Monoclinic Zr2Ir2Cu from first principles

Zr2Ir2Cu was derived from Zr2Co2Cu (C2/c) by replacing Co by Ir. Relaxed with r2SCAN (VASP) in place of r2SCAN (our DFT code), this cell has proportions that differ by 2%, so its geometry is uncertain.

Structure relaxed by r2SCAN in our DFT code. Relaxed separately: the hybrid HSE06 (our DFT code), PBEsol (our DFT code) and the machine-learned potential PET-OMat-S.

Computing times, on virtual CPUs of a shared AMD EPYC server
Method | k-points | One run
r2SCAN (our DFT code) | 8×8×5 | 2.2 min on 1 CPU
r2SCAN (VASP) | 8×8×5 | not given
PBEsol (our DFT code) | 8×8×5 | 93 s on 1 CPU
r2SCAN+rVV10 (our DFT code) | 8×8×5 | 3.7 min on 4 CPUs
HSE06 (our DFT code) | 8×8×5 | 70 s on 12 CPUs
HISS (our DFT code) | 8×8×5 | 80 s on 12 CPUs
PET-OMat-S | n/a | under 1 s on 1 CPU
One run is the wall time to compute the 10-atom cell from scratch, at fixed geometry with those k-points, plus any analysis of its bands, orbitals and charges, which differs between methods.

HSE06 tends to make a metal's bands too wide and its moments too large, so a GGA is often nearer to measurement. The density of states is a broadened average over interpolated bands, and can be 20% or more from the value at the Fermi level itself.

The crystal is monoclinic (C2/c). Its primitive cell in fractional coordinates:
a, b, c = 5.505, 5.505, 6.957 Å; α, β, γ = 105.43°, 105.43°, 58.2°
Ir 0.7462 0.503 0.9896
Ir 0.2538 0.497 0.0104
Ir 0.497 0.2538 0.5104
Ir 0.503 0.7462 0.4896
Cu 0.2655 0.7345 0.75
Cu 0.7345 0.2655 0.25
Zr 0.024 0.2888 0.6549
Zr 0.976 0.7112 0.3451
Zr 0.7112 0.976 0.8451
Zr 0.2888 0.024 0.1549

Property | r2SCAN | HSE06 | PBEsol | PET-OMat-S
Formation energy (eV/atom) | −0.657 | −0.685 | −0.585 | −0.624
Volume per atom (Å³) | 17.07 | 17.34 | 16.65 | 17.37
Bulk modulus (GPa) | n/a | n/a | n/a | 147
Density of states at E_F (states/eV per atom) | 0.79 | 0.61 | 0.79 | n/a
Highest phonon at Γ (cm⁻¹) | n/a | n/a | 253 | 238

It has no band gap in r2SCAN, and the states at the Fermi level are mainly Zr d and Ir d. It has none in HSE06 or HISS either.

At 0 K, PBEsol finds no imaginary vibration at the zone centre.